Relaxed structures: MgO

The outermost plane of Mg on both faces of a (110) film of MgO was replaced by Ni or Zn. The film has 18 atoms in its cell. They relaxed, at the in-plane lattice that an earlier step gave it.

A (110) film of MgO, about 14 Å thick, relaxed in PBE (VASP):
18
Lattice="3.0093 0 0 0 4.2559 0 0 0 25.0121" pbc="T T F"
O 1.505 0 6.548
Mg 1.505 2.128 6.638
Mg 0 0 7.922
O 0 2.128 7.982
O 1.505 0 9.511
Mg 1.505 2.128 9.531
Mg 0 0 10.994
O 0 2.128 11.003
O 1.505 0 12.506
Mg 1.505 2.128 12.506
Mg 0 0 14.018
O 0 2.128 14.009
O 1.505 0 15.501
Mg 1.505 2.128 15.481
O 0 2.128 17.03
Mg 0 0 17.09
Mg 1.505 2.128 18.374
O 1.505 0 18.464

A (110) film of MgO, about 14 Å thick, with Ni for the outermost Mg, spin-polarized, relaxed in PBE (VASP):
18
Lattice="3.0093 0 0 0 4.2559 0 0 0 24.942" pbc="T T F"
O 1.505 0 6.536
Ni 1.505 2.128 6.617
Mg 0 0 7.865
O 0 2.128 7.966
O 1.505 0 9.478
Mg 1.505 2.128 9.499
Mg 0 0 10.957
O 0 2.128 10.967
O 1.505 0 12.471
Mg 1.505 2.128 12.471
Mg 0 0 13.985
O 0 2.128 13.975
Mg 1.505 2.128 15.442
O 1.505 0 15.464
O 0 2.128 16.976
Mg 0 0 17.077
Ni 1.505 2.128 18.325
O 1.505 0 18.406

A (110) film of MgO, about 14 Å thick, with Zn for the outermost Mg, relaxed in PBE (VASP):
18
Lattice="3.0093 0 0 0 4.2559 0 0 0 24.942" pbc="T T F"
O 1.505 0 6.525
Zn 1.505 2.128 6.533
Mg 0 0 7.889
O 0 2.128 7.98
O 1.505 0 9.475
Mg 1.505 2.128 9.494
Mg 0 0 10.96
O 0 2.128 10.969
O 1.505 0 12.471
Mg 1.505 2.128 12.471
Mg 0 0 13.982
O 0 2.128 13.973
Mg 1.505 2.128 15.447
O 1.505 0 15.467
O 0 2.128 16.962
Mg 0 0 17.052
O 1.505 0 18.417
Zn 1.505 2.128 18.409
